Relaxed structures from a DFT study of interstitial W in AlF3 (R-3c)

They can include metastable forms and reference structures, such as a clean host or a free molecule. Learned potentials proposed many of the starting structures, and made any amorphous part.

A periodic cell (Al16F48W, charge +4, atomic moments summing to 1.9 μB), relaxed in r2SCAN:
65
Lattice="-4.884 -8.4593 0 -9.768 0 0 -4.884 -2.8198 -8.323" pbc="T T T"
Al -4.978 -2.881 -8.291
F -16.189 -8.134 -7.39
F -6.773 -5.611 -7.36
F -11.21 -3.1 -7.353
F -9.347 -9.911 -7.292
F -11.179 -8.112 -7.275
F -8.751 -7.239 -7.327
F -8.795 -3.994 -7.329
F -6.414 -3.042 -7.278
F -14.22 -9.893 -7.222
F -13.611 -7.431 -7.193
F -11.797 -5.659 -7.223
F -13.71 -3.94 -7.2
Al -9.64 -8.433 -6.462
Al -14.835 -8.463 -6.351
Al -7.323 -4.253 -6.372
Al -12.158 -4.135 -6.327
F -15.775 -9.482 -5.252
F -10.258 -6.912 -5.317
F -8.214 -5.362 -5.267
F -5.874 -4.453 -5.275
F -7.887 -2.88 -5.282
F -8.495 -8.8 -5.207
F -15.11 -6.997 -5.234
F -10.729 -4.537 -5.206
F -12.649 -2.87 -5.19
F -13.382 -8.775 -5.074
F -13.082 -5.54 -5.127
F -11.123 -9.118 -5.027
W -12.096 -7.273 -4.579
Al -5.098 -5.559 -4.188
Al -9.555 -5.426 -4.172
Al -2.499 -1.413 -4.151
Al -7.461 -1.755 -4.094
F -6.985 -8.43 -3.165
F -13.572 -6.865 -3.203
F -11.245 -6.013 -3.243
F -6.323 -2.597 -3.167
F -3.949 -1.774 -3.178
F -8.828 -6.646 -3.133
F -6.385 -5.955 -3.113
F -4.445 -4.309 -3.129
F -9.235 -4.091 -3.142
F -11.206 -2.458 -3.136
F -11.796 -8.405 -2.951
F -8.796 -1.659 -3.027
Al -7.351 -7.066 -2.059
Al -4.871 -2.82 -2.068
Al -9.84 -2.789 -2.022
Al -12.255 -7.06 -1.661
F -5.854 -7.398 -1.086
F -12.804 -5.573 -1.059
F -10.801 -4.005 -1.148
F -3.418 -3.068 -1.086
F -5.361 -1.352 -1.116
F -8.325 -8.133 -1.032
F -10.712 -7.256 -0.976
F -7.77 -5.643 -1.028
F -5.892 -3.868 -1.033
F -8.392 -3.124 -0.992
F -10.31 -1.449 -0.971
F -13.238 -8.239 -0.935
Al -2.44 -4.126 -0.071
Al -7.352 -4.216 -0.048
Al -4.834 -0.019 -0.004

A periodic cell (Al16F48W, charge +4, atomic moments summing to 2 μB), relaxed in r2SCAN:
65
Lattice="-4.884 -8.4593 0 -9.768 0 0 -4.884 -2.8198 -8.323" pbc="T T T"
F -9.607 -9.682 -7.443
F -11.834 -5.577 -7.363
F -14.221 -9.868 -7.305
F -11.399 -8.055 -7.286
F -13.76 -7.348 -7.343
F -8.861 -7.331 -7.268
F -8.765 -3.927 -7.297
F -13.605 -3.472 -7.253
F -6.389 -3.158 -7.33
F -11.159 -3.073 -7.313
W -17.448 -10.031 -7.228
F -16.228 -8.349 -7.189
F -6.885 -5.675 -7.243
Al -14.516 -8.454 -6.185
Al -10.054 -8.243 -6.232
Al -12.139 -4.414 -6.156
Al -7.353 -4.247 -6.199
F -8.254 -8.951 -5.566
F -12.511 -2.709 -5.425
F -5.87 -4.547 -5.251
F -15.604 -9.563 -5.175
F -10.74 -9.488 -5.204
F -13.124 -8.762 -5.191
F -15.07 -7.075 -5.195
F -10.334 -6.946 -5.151
F -13.24 -5.309 -5.211
F -8.35 -5.342 -5.198
F -10.736 -4.492 -5.163
F -7.772 -2.813 -5.224
Al -4.934 -5.629 -4.159
Al -9.744 -5.6 -4.108
Al -7.34 -1.457 -4.149
Al -12.096 -1.414 -4.022
F -6.895 -8.392 -3.212
F -8.835 -6.793 -3.157
F -6.39 -5.896 -3.183
F -4.447 -4.23 -3.151
F -6.333 -2.509 -3.15
F -3.858 -1.751 -3.238
F -11.771 -8.497 -3.111
F -13.66 -6.686 -3.055
F -11.225 -5.876 -3.056
F -9.254 -4.266 -3.076
F -11.221 -2.627 -3.148
F -8.808 -1.747 -3.124
Al -12.167 -7.078 -2.204
Al -7.365 -6.963 -2.174
Al -9.78 -2.899 -2.106
Al -4.921 -2.832 -2.131
F -5.878 -7.337 -1.198
F -8.208 -8.129 -1.093
F -7.834 -5.616 -1.103
F -5.939 -3.875 -1.055
F -3.473 -3.187 -1.108
F -10.337 -1.496 -1.106
F -5.255 -1.381 -1.095
F -10.796 -7.403 -1.016
F -10.829 -4.001 -1.016
F -8.399 -3.063 -1.021
F -13.194 -8.133 -0.926
F -12.687 -5.894 -0.686
Al -0.292 -0.086 -0.2
Al -9.584 -8.472 -0.098
Al -7.426 -4.203 -0.1
Al -2.513 -4.11 -0.002

A periodic cell (Al16F48W, atomic moments summing to 1.8 μB), relaxed in r2SCAN:
65
Lattice="-4.884 -8.4593 0 -9.768 0 0 -4.884 -2.8198 -8.323" pbc="T T T"
Al -7.354 -7.083 -8.272
Al -12.238 -7.038 -8.3
Al -9.629 -2.84 -8.285
F -17.297 -10.576 -8.118
Al -14.124 -2.722 -8.023
F -8.524 -3.901 -7.405
F -16.103 -8.176 -7.261
F -11.254 -8.127 -7.274
F -13.656 -7.386 -7.253
F -6.83 -5.686 -7.253
F -6.086 -3.181 -7.287
F -14.165 -9.887 -7.205
F -9.444 -9.715 -7.152
F -8.79 -7.298 -7.21
F -11.714 -5.723 -7.197
F -13.538 -4.134 -7.194
F -10.84 -3.422 -7.081
Al -7.23 -4.204 -6.276
Al -14.657 -8.457 -6.228
Al -9.82 -8.345 -6.18
Al -12.103 -4.31 -6.161
F -15.135 -7.004 -5.277
F -12.639 -2.791 -5.309
F -15.664 -9.504 -5.163
F -10.758 -9.497 -5.174
F -10.307 -6.988 -5.19
F -8.39 -5.236 -5.22
F -5.836 -4.462 -5.229
F -7.711 -2.779 -5.221
F -13.244 -8.776 -5.105
F -8.366 -8.737 -5.148
F -13.192 -5.317 -5.127
F -10.833 -4.552 -4.977
Al -4.955 -5.584 -4.221
Al -2.476 -1.433 -4.2
Al -12.136 -9.86 -4.147
Al -9.843 -5.682 -4.083
F -6.528 -5.884 -3.33
F -8.851 -6.809 -3.16
F -13.864 -6.715 -3.218
F -11.189 -2.588 -3.244
F -11.612 -8.545 -3.072
F -6.944 -8.444 -3.134
F -9.271 -4.313 -3.069
F -4.503 -4.258 -3.087
F -6.325 -2.538 -3.108
F -3.857 -1.807 -3.133
F -8.761 -1.745 -3.052
F -11.248 -6.074 -2.994
W -14.449 -8.411 -2.124
Al -7.437 -6.915 -2.141
Al -9.851 -3.014 -2.061
Al -4.88 -2.841 -2.055
Al -12.167 -7.257 -1.682
F -5.895 -6.955 -1.288
F -10.443 -1.621 -1.194
F -7.884 -5.546 -1.085
F -8.191 -8.075 -1.013
F -10.498 -7.371 -1.045
F -12.696 -5.634 -1
F -10.799 -4.062 -1.027
F -5.93 -3.877 -1.02
F -3.441 -3.177 -1.021
F -8.393 -3.126 -0.987
F -5.234 -1.398 -1.042

A periodic cell (Al16F48W, charge -2, atomic moments summing to 1.8 μB), relaxed in r2SCAN:
65
Lattice="-4.884 -8.4593 0 -9.768 0 0 -4.884 -2.8198 -8.323" pbc="T T T"
Al -19.197 -11.054 -8.277
Al -7.399 -7.059 -8.313
Al -12.228 -7.018 -8.263
F -14.368 -9.761 -7.261
F -16.104 -8.054 -7.293
F -11.148 -8.11 -7.281
F -6.978 -5.654 -7.275
F -13.511 -3.838 -7.29
F -11.125 -3.172 -7.311
F -5.96 -2.778 -7.251
F -13.654 -7.373 -7.231
F -8.737 -7.431 -7.202
F -11.864 -5.667 -7.172
F -8.978 -9.771 -7.139
F -9.499 -5.071 -7.002
Al -8.062 -4.286 -6.459
Al -14.724 -8.423 -6.199
Al -9.755 -8.439 -6.165
Al -12.12 -4.191 -6.19
F -10.866 -9.548 -5.287
F -15.746 -9.456 -5.188
F -13.274 -8.787 -5.185
F -15.089 -6.992 -5.209
F -5.889 -4.503 -5.182
F -8.006 -2.838 -5.235
F -12.499 -2.742 -5.239
F -10.231 -7.029 -5.142
F -13.212 -5.203 -5.148
F -8.405 -8.697 -5.017
F -8.26 -5.317 -4.974
F -10.775 -4.515 -5.032
Al -4.966 -5.569 -4.182
Al -7.388 -1.472 -4.227
Al -9.742 -5.645 -4.077
Al -2.523 -1.371 -3.994
F -4.274 -2.05 -3.642
F -6.729 -8.286 -3.269
F -11.757 -8.47 -3.224
F -13.613 -6.725 -3.176
F -6.517 -2.615 -3.175
F -11.065 -2.508 -3.232
F -11.215 -5.922 -3.111
F -6.352 -5.932 -3.059
F -8.768 -1.69 -3.085
F -8.814 -6.747 -3.024
F -9.311 -4.251 -2.986
F -4.498 -4.332 -2.996
Al -12.172 -7.059 -2.157
Al -4.987 -2.816 -2.164
Al -9.747 -2.782 -2.063
F -2.967 -1.44 -2.083
Al -7.323 -7.032 -1.971
F -5.46 -1.373 -1.262
F -12.95 -8.225 -1.06
F -10.709 -7.322 -1.134
F -5.349 -7.089 -1.027
F -12.597 -5.692 -1.028
F -7.779 -5.535 -1.017
F -10.871 -3.753 -1.04
F -6.007 -3.815 -1.033
F -3.646 -3.341 -1.004
F -10.099 -1.269 -1.038
F -8.402 -3.085 -0.936
W -2.45 -0.542 -0.36
Al -9.693 -8.399 -0.073

A periodic cell (Al16F48W, charge -2, atomic moments summing to 1.8 μB), relaxed in r2SCAN:
65
Lattice="-4.884 -8.4593 0 -9.768 0 0 -4.884 -2.8198 -8.323" pbc="T T T"
Al -12.256 -7.105 -8.306
Al -4.995 -2.882 -8.322
Al -7.283 -7.024 -8.046
F -5.645 -4.478 -7.631
F -13.281 -3.724 -7.513
F -14.009 -9.998 -7.381
F -16 -8.589 -7.402
F -8.525 -3.936 -7.433
F -11.437 -10.93 -7.315
F -9.333 -9.922 -7.251
F -9.001 -7.485 -7.331
F -13.676 -7.449 -7.268
F -11.738 -5.703 -7.284
F -11.321 -8.218 -7.244
F -10.922 -3.25 -7.125
Al -6.874 -4.003 -6.395
Al -14.596 -8.723 -6.33
Al -12.156 -4.23 -6.294
Al -9.862 -8.547 -6.239
W -6.962 -6.32 -5.494
F -13.272 -5.298 -5.397
F -13.158 -8.972 -5.28
F -5.277 -3.494 -5.309
F -15.609 -9.801 -5.219
F -8.327 -8.817 -5.229
F -15.047 -7.51 -5.198
F -8.744 -5.35 -5.228
F -12.634 -2.838 -5.235
F -10.746 -9.54 -5.074
F -10.35 -7.159 -5.135
F -7.698 -2.915 -5.147
F -10.97 -4.631 -5.039
Al -5.014 -5.103 -4.481
Al -12.203 -1.472 -4.178
Al -9.949 -5.728 -4.073
Al -7.321 -1.493 -4.13
F -6.914 -8.455 -3.221
F -13.696 -6.563 -3.177
F -8.769 -1.94 -3.21
F -11.956 -8.486 -3.098
F -8.872 -6.798 -3.103
F -4.427 -4.193 -3.068
F -11.272 -2.588 -3.122
F -3.866 -1.76 -3.091
F -11.283 -6.019 -3.013
F -6.549 -5.856 -3.047
F -9.443 -4.341 -3.015
F -6.31 -2.485 -3.012
Al -7.364 -7.056 -2.094
Al -12.386 -7.005 -2.058
Al -9.816 -2.852 -2.068
Al -4.853 -2.858 -1.994
F -10.144 -1.229 -1.442
F -8.353 -8.227 -1.192
F -13.364 -8.023 -1.065
F -5.92 -7.359 -1.127
F -10.847 -7.546 -1.025
F -7.87 -5.7 -0.986
F -12.616 -5.585 -0.969
F -5.932 -3.971 -1.027
F -8.365 -3.17 -1.012
F -5.344 -1.494 -0.98
F -10.788 -3.803 -0.922
F -3.454 -3.158 -0.943
Al -4.792 -0.097 -0.03

A periodic cell (Al16F48W, charge -1, atomic moments summing to 0.9 μB), relaxed in r2SCAN:
65
Lattice="-4.884 -8.4593 0 -9.768 0 0 -4.884 -2.8198 -8.323" pbc="T T T"
W -10.727 -4.862 -7.992
F -11.169 -2.734 -7.511
F -15.943 -8.076 -7.393
F -8.807 -3.667 -7.356
F -6.446 -3.169 -7.384
F -14.043 -9.672 -7.264
F -7.059 -5.655 -7.274
F -13.881 -3.937 -7.26
F -9.49 -9.994 -7.214
F -11.225 -8.176 -7.244
F -8.528 -7.852 -7.248
F -13.568 -7.269 -7.188
F -9.718 -6.034 -6.973
Al -12.43 -4.374 -6.277
Al -7.412 -4.192 -6.276
Al -9.831 -8.519 -6.219
Al -14.629 -8.36 -6.216
F -5.947 -4.544 -5.285
F -12.684 -2.875 -5.276
F -10.85 -9.573 -5.151
F -15.735 -9.48 -5.242
F -15.217 -7.026 -5.222
F -13.31 -5.45 -5.218
F -10.877 -4.555 -5.161
F -7.817 -2.776 -5.241
F -8.457 -8.898 -5.12
F -13.276 -8.737 -5.104
F -8.378 -5.211 -5.149
F -10.218 -7.188 -5.049
Al -9.855 -5.655 -4.192
Al -4.984 -5.647 -4.2
Al -2.548 -1.47 -4.144
Al -7.379 -1.421 -4.126
F -11.375 -5.968 -3.261
F -6.458 -5.951 -3.269
F -4.458 -4.237 -3.292
F -11.251 -2.498 -3.174
F -11.865 -8.459 -3.074
F -6.996 -8.461 -3.136
F -13.791 -6.75 -3.127
F -8.831 -6.679 -3.105
F -9.465 -4.257 -3.14
F -6.423 -2.583 -3.137
F -3.945 -1.888 -3.063
F -8.832 -1.765 -3.147
Al -12.296 -6.995 -2.129
Al -7.334 -6.967 -2.128
Al -9.847 -2.838 -2.118
Al -5.094 -3.12 -2
F -5.695 -4.671 -1.321
F -5.407 -0.758 -1.253
F -10.721 -6.897 -1.151
F -12.732 -5.588 -1.154
F -5.878 -7.36 -1.134
F -10.898 -3.846 -1.085
F -8.488 -3.26 -1.123
F -10.245 -1.382 -1.119
F -13.22 -8.076 -1
F -8.247 -8.007 -1.041
F -7.831 -5.622 -1.028
F -3.532 -3.217 -0.999
Al -9.735 -7.956 -0.141
Al -7.223 -4.114 -0.062
Al -4.965 -8.462 -0.045
Al -2.482 -4.279 -0.01

A periodic cell (Al16F48W, charge -1, atomic moments summing to 0.9 μB), relaxed in r2SCAN:
65
Lattice="-4.884 -8.4593 0 -9.768 0 0 -4.884 -2.8198 -8.323" pbc="T T T"
Al -19.495 -11.22 -8.309
Al -7.466 -7.257 -8.01
F -13.968 -10.05 -7.574
F -13.738 -6.986 -7.583
F -9.426 -9.791 -7.255
F -11.369 -8.048 -7.257
F -11.705 -5.551 -7.345
F -6.863 -5.61 -7.32
F -8.715 -4.027 -7.268
F -13.59 -3.823 -7.277
F -6.278 -3.162 -7.277
F -11.116 -3.13 -7.284
F -9.072 -7.206 -7.174
Al -12.161 -4.189 -6.257
Al -9.927 -8.41 -6.195
Al -7.269 -4.264 -6.217
Al -15.157 -8.349 -6.101
F -7.066 -7.674 -6.092
F -13.427 -8.882 -5.361
F -10.962 -9.532 -5.327
F -15.772 -9.713 -5.177
F -13.141 -5.281 -5.226
F -8.312 -5.346 -5.195
F -5.834 -4.58 -5.188
F -10.724 -4.521 -5.239
F -12.683 -2.864 -5.157
F -7.744 -2.867 -5.18
F -10.298 -7.036 -5.088
F -8.653 -8.969 -5.04
F -14.867 -7 -5.04
Al -12.291 -9.76 -4.208
Al -9.768 -5.598 -4.159
Al -14.549 -5.579 -4.111
Al -2.542 -1.442 -4.124
F -6.885 -8.4 -3.262
F -11.854 -8.393 -3.205
F -9.267 -4.137 -3.232
F -4.377 -4.145 -3.177
F -6.28 -2.419 -3.151
F -8.836 -1.62 -3.217
F -8.755 -6.653 -3.079
F -6.266 -5.932 -3.089
F -11.203 -5.819 -3.097
F -11.227 -2.433 -3.074
F -13.55 -6.585 -3.045
F -3.857 -1.729 -2.986
Al -9.689 -2.714 -2.169
Al -7.283 -7.07 -2.126
Al -4.848 -2.865 -2.053
Al -12.27 -6.598 -1.745
F -8.138 -3.033 -1.268
F -8.219 -8.32 -1.191
F -10.57 -7.583 -1.158
F -10.551 -3.833 -1.181
F -5.883 -7.39 -1.062
F -5.862 -3.981 -1.098
F -10.074 -1.346 -1.054
F -7.766 -5.642 -1.047
F -3.421 -3.166 -0.975
F -5.361 -1.556 -0.973
F -13.13 -8.001 -0.942
F -3.687 -5.52 -0.915
W -10.159 -5.671 -0.228
Al -7.292 -4.104 -0.069
Al -4.752 -0.214 -0.049

A periodic cell (Al16F48W, charge +1, atomic moments summing to 1 μB), relaxed in r2SCAN:
65
Lattice="-4.884 -8.4593 0 -9.768 0 0 -4.884 -2.8198 -8.323" pbc="T T T"
Al -9.748 -11.224 -8.3
Al -12.221 -7.027 -8.301
F -6.782 -5.651 -7.475
F -8.915 -4.018 -7.432
F -9.348 -9.852 -7.264
F -16.078 -8.137 -7.312
F -11.196 -8.112 -7.296
F -13.651 -7.408 -7.299
F -8.745 -7.385 -7.292
F -11.763 -5.618 -7.287
F -11.266 -3.121 -7.338
F -6.386 -3.058 -7.275
F -14.223 -9.927 -7.235
F -13.685 -3.876 -7.231
Al -7.42 -4.308 -6.625
Al -14.66 -8.467 -6.252
Al -12.191 -4.208 -6.253
Al -9.779 -8.454 -6.24
F -15.67 -9.499 -5.186
F -10.847 -9.526 -5.188
F -8.387 -8.84 -5.191
F -13.213 -8.675 -5.179
F -14.984 -7.061 -5.186
F -10.208 -7.041 -5.226
F -13.058 -5.359 -5.173
F -5.663 -4.633 -5.203
F -10.731 -4.522 -5.239
F -12.611 -2.833 -5.178
F -7.6 -6.288 -5.115
F -8.123 -2.624 -4.944
Al -7.339 -9.858 -4.161
Al -14.459 -5.71 -4.167
Al -9.777 -5.663 -4.216
W -7.534 -4.457 -4.209
Al -12.272 -9.69 -4.09
F -6.445 -2.585 -3.174
F -11.658 -8.396 -3.07
F -6.956 -8.432 -3.111
F -13.614 -6.793 -3.084
F -11.206 -5.899 -3.133
F -6.316 -5.933 -3.122
F -4.439 -4.274 -3.085
F -11.184 -2.405 -3.087
F -3.917 -1.78 -3.145
F -8.87 -6.722 -2.977
F -9.248 -4.031 -3.031
F -8.753 -1.509 -2.907
Al -12.171 -7.016 -2.053
Al -4.889 -2.825 -2.08
Al -7.373 -7.081 -2.028
Al -9.799 -2.683 -1.978
F -5.396 -1.358 -1.156
F -5.885 -7.355 -1.053
F -12.691 -5.636 -1.068
F -7.744 -5.61 -1.056
F -10.794 -3.918 -1.115
F -5.931 -3.866 -1.067
F -8.337 -8.153 -0.981
F -13.184 -8.105 -1.003
F -10.752 -7.272 -1.018
F -8.366 -3.081 -0.953
F -3.479 -3.148 -1.029
F -10.29 -1.355 -0.928
Al -9.847 -8.436 -0.044
Al -12.211 -4.281 -0.047

A periodic cell (Al16F48W, charge +5, atomic moments summing to 1 μB), relaxed in r2SCAN:
65
Lattice="-4.884 -8.4593 0 -9.768 0 0 -4.884 -2.8198 -8.323" pbc="T T T"
Al -17.05 -7.116 -8.297
Al -9.818 -2.812 -8.28
Al -4.915 -2.81 -8.258
Al -12.217 -7.071 -8.117
F -11.219 -8.243 -7.394
F -13.738 -7.309 -7.375
F -11.71 -5.612 -7.397
F -9.319 -9.915 -7.26
F -14.163 -9.832 -7.328
F -16.131 -8.221 -7.309
F -8.798 -7.375 -7.326
F -13.655 -3.977 -7.346
F -11.235 -3.105 -7.288
F -6.792 -5.735 -7.21
F -8.812 -3.868 -7.177
F -6.316 -3.211 -7.067
Al -14.724 -8.455 -6.301
Al -9.755 -8.527 -6.294
Al -7.398 -4.376 -6.331
Al -12.196 -4.191 -6.3
F -15.623 -9.585 -5.262
F -13.257 -8.666 -5.288
F -10.356 -7.176 -5.294
F -13.159 -5.339 -5.296
F -12.717 -2.843 -5.257
F -10.879 -9.607 -5.225
F -8.345 -8.758 -5.233
F -15.122 -6.986 -5.218
F -8.353 -5.422 -5.197
F -10.767 -4.608 -5.226
F -6.088 -4.525 -4.744
F -7.789 -3.066 -4.668
Al -17.092 -9.89 -4.325
Al -9.902 -5.851 -4.286
Al -12.315 -9.598 -4.218
Al -14.426 -5.706 -4.213
F -6.782 -8.544 -3.206
F -8.759 -6.807 -3.153
F -9.174 -4.347 -3.166
F -11.267 -2.584 -3.239
F -3.843 -1.656 -3.177
F -11.76 -8.46 -3.063
F -13.664 -6.763 -3.094
F -11.209 -6.003 -3.127
F -6.442 -5.941 -3.051
F -4.405 -4.218 -3.102
F -6.266 -2.491 -3.085
F -8.839 -1.669 -3.127
W -7.244 -4.13 -2.913
Al -7.401 -7.377 -2.111
Al -10.014 -2.609 -2.072
Al -12.217 -7.05 -1.997
Al -4.539 -2.72 -2.028
F -8.168 -3.114 -1.408
F -7.805 -5.351 -1.339
F -5.934 -4.009 -1.314
F -12.648 -5.59 -1.085
F -10.662 -3.885 -1.06
F -8.388 -8.261 -1.033
F -13.298 -8.119 -1.042
F -10.772 -7.4 -1.03
F -6.049 -7.374 -0.973
F -3.249 -3.077 -0.983
F -5.281 -1.517 -0.99
F -10.366 -1.337 -0.99

A periodic cell (Al16F48W, charge +5, net moment 1 μB), relaxed in HSE06:
65
Lattice="-4.884 -8.4593 0 -9.768 0 0 -4.884 -2.8198 -8.323" pbc="T T T"
Al -14.731 -11.265 -8.304
Al -12.102 -7.182 -8.219
Al -17.084 -7.13 -8.237
F -11.926 -5.613 -7.462
F -9.246 -9.829 -7.375
F -13.675 -7.37 -7.367
F -6.324 -3.07 -7.391
F -8.848 -4.006 -7.291
F -11.247 -3.147 -7.314
F -14.221 -9.909 -7.203
F -16.138 -8.189 -7.22
F -11.152 -8.208 -7.222
F -8.761 -7.274 -7.202
F -6.751 -5.698 -7.217
F -13.727 -3.844 -7.198
Al -7.305 -4.213 -6.613
Al -9.662 -8.519 -6.296
Al -14.689 -8.424 -6.268
Al -12.218 -4.208 -6.309
F -10.725 -9.657 -5.265
F -10.747 -4.767 -5.337
F -7.794 -2.854 -5.299
F -8.31 -8.815 -5.227
F -13.195 -8.577 -5.238
F -10.274 -7.251 -5.153
F -15.121 -6.897 -5.165
F -13.162 -5.306 -5.234
F -12.511 -2.849 -5.168
F -15.576 -9.443 -5.096
F -8.243 -5.169 -5.004
F -6.108 -4.333 -4.98
Al -12.105 -9.447 -4.294
Al -17.083 -9.838 -4.195
Al -10.063 -5.883 -4.173
Al -14.401 -5.687 -4.133
W -7.577 -3.893 -3.627
F -8.538 -2.026 -3.372
F -9.51 -4.237 -3.284
F -6.991 -8.349 -3.164
F -6.268 -2.539 -3.208
F -8.876 -6.627 -3.053
F -11.392 -5.912 -3.083
F -6.65 -5.513 -3.067
F -4.447 -4.273 -3.077
F -11.191 -2.414 -3.084
F -3.849 -1.797 -3.114
F -11.698 -8.394 -3.048
F -13.711 -6.798 -3.014
Al -7.451 -7.18 -1.95
Al -9.995 -2.84 -1.971
Al -12.235 -7.019 -1.934
Al -4.669 -2.825 -1.927
F -8.133 -3.48 -1.703
F -5.863 -7.422 -1.152
F -5.331 -1.428 -1.072
F -13.14 -8.211 -1.029
F -8.365 -8.247 -0.959
F -10.747 -7.303 -1.016
F -12.726 -5.63 -0.965
F -10.697 -4.025 -0.972
F -5.829 -3.916 -1.032
F -3.264 -3.112 -0.955
F -10.02 -1.46 -1.006
F -7.731 -5.744 -0.931
Al -14.577 -8.403 -0.028

A periodic cell (Al16F48W, charge +4, net moment 2 μB), relaxed in HSE06:
65
Lattice="-4.884 -8.4593 0 -9.768 0 0 -4.884 -2.8198 -8.323" pbc="T T T"
Al -14.718 -11.261 -8.306
Al -19.481 -11.24 -8.301
Al -17.053 -7.096 -8.306
Al -12.136 -7.142 -8.278
F -11.906 -5.609 -7.45
F -13.671 -7.373 -7.402
F -9.283 -9.858 -7.306
F -16.091 -8.154 -7.297
F -11.166 -8.166 -7.267
F -6.783 -5.666 -7.255
F -8.843 -3.954 -7.256
F -11.247 -3.148 -7.316
F -6.339 -3.057 -7.272
F -14.213 -9.899 -7.23
F -8.728 -7.338 -7.243
F -13.727 -3.883 -7.197
Al -7.33 -4.224 -6.529
Al -9.716 -8.509 -6.279
Al -14.68 -8.424 -6.293
Al -12.221 -4.218 -6.301
F -13.221 -8.604 -5.251
F -10.749 -4.718 -5.33
F -10.826 -9.589 -5.217
F -15.63 -9.45 -5.168
F -8.353 -8.814 -5.201
F -10.25 -7.179 -5.195
F -15.099 -6.933 -5.215
F -13.166 -5.319 -5.212
F -12.551 -2.852 -5.19
F -8.209 -5.269 -5.083
F -7.876 -2.816 -5.085
F -6.053 -4.407 -5.009
Al -17.095 -9.857 -4.21
Al -12.257 -9.563 -4.217
Al -10.021 -5.834 -4.19
Al -14.432 -5.732 -4.125
W -7.448 -4.116 -3.57
F -9.435 -4.214 -3.331
F -11.707 -8.416 -3.064
F -6.96 -8.411 -3.148
F -8.794 -6.596 -3.098
F -11.332 -5.936 -3.088
F -6.39 -5.828 -3.053
F -4.462 -4.271 -3.101
F -6.322 -2.564 -3.138
F -11.207 -2.433 -3.116
F -3.877 -1.792 -3.137
F -8.74 -1.691 -3.149
F -13.676 -6.826 -3.033
Al -9.878 -2.694 -2.055
Al -7.383 -7.189 -1.975
Al -12.216 -7.052 -1.958
Al -4.703 -2.813 -1.965
F -8.151 -3.436 -1.619
F -5.865 -7.436 -1.08
F -10.687 -3.901 -1.06
F -5.831 -3.921 -1.059
F -5.316 -1.424 -1.055
F -13.157 -8.185 -0.989
F -8.357 -8.217 -0.98
F -10.738 -7.321 -1.026
F -7.706 -5.718 -1.012
F -12.68 -5.624 -1.018
F -3.31 -3.109 -0.982
F -10.13 -1.421 -0.945

A periodic cell (Al16F48W, charge +3, net moment 3 μB), relaxed in HSE06:
65
Lattice="-4.884 -8.4593 0 -9.768 0 0 -4.884 -2.8198 -8.323" pbc="T T T"
Al -12.207 -7.049 -8.317
F -9.307 -9.86 -7.312
F -16.091 -8.158 -7.313
F -11.179 -8.125 -7.33
F -13.654 -7.404 -7.332
F -6.805 -5.674 -7.322
F -11.792 -5.621 -7.331
F -8.833 -3.957 -7.324
F -11.227 -3.131 -7.315
F -6.334 -3.06 -7.324
F -14.205 -9.909 -7.25
F -8.732 -7.351 -7.249
F -13.685 -3.89 -7.249
Al -7.324 -4.23 -6.585
Al -14.676 -8.456 -6.291
Al -9.755 -8.484 -6.29
Al -12.191 -4.208 -6.291
F -10.831 -9.561 -5.239
F -15.656 -9.48 -5.198
F -8.377 -8.82 -5.199
F -13.238 -8.697 -5.215
F -10.263 -7.117 -5.216
F -15.071 -6.985 -5.239
F -13.118 -5.331 -5.213
F -8.282 -5.347 -5.204
F -10.72 -4.601 -5.239
F -5.875 -4.5 -5.203
F -12.588 -2.847 -5.198
F -7.812 -2.84 -5.203
Al -17.091 -9.869 -4.196
Al -12.231 -9.633 -4.178
Al -9.959 -5.777 -4.178
Al -14.433 -5.738 -4.177
W -7.323 -4.23 -3.773
F -11.696 -8.409 -3.085
F -6.943 -8.441 -3.135
F -13.641 -6.815 -3.085
F -8.768 -6.661 -3.148
F -11.288 -5.928 -3.087
F -6.328 -5.937 -3.148
F -4.495 -4.265 -3.146
F -9.301 -4.241 -3.146
F -11.161 -2.454 -3.134
F -6.345 -2.511 -3.145
F -8.706 -1.763 -3.146
F -3.868 -1.795 -3.136
Al -7.359 -7.144 -2.014
Al -12.208 -7.05 -2
Al -4.78 -2.803 -2.013
Al -9.83 -2.741 -2.014
F -5.862 -7.383 -1.083
F -7.723 -5.635 -1.11
F -10.785 -3.918 -1.084
F -5.904 -3.873 -1.109
F -8.34 -3.181 -1.111
F -5.325 -1.386 -1.085
F -13.162 -8.183 -1.032
F -8.349 -8.162 -1.004
F -10.747 -7.307 -1.034
F -12.712 -5.653 -1.035
F -3.402 -3.15 -1.005
F -10.216 -1.374 -1.006
Al -14.595 -8.422 -0.015
Al -9.826 -8.43 -0.016
Al -12.202 -4.296 -0.015
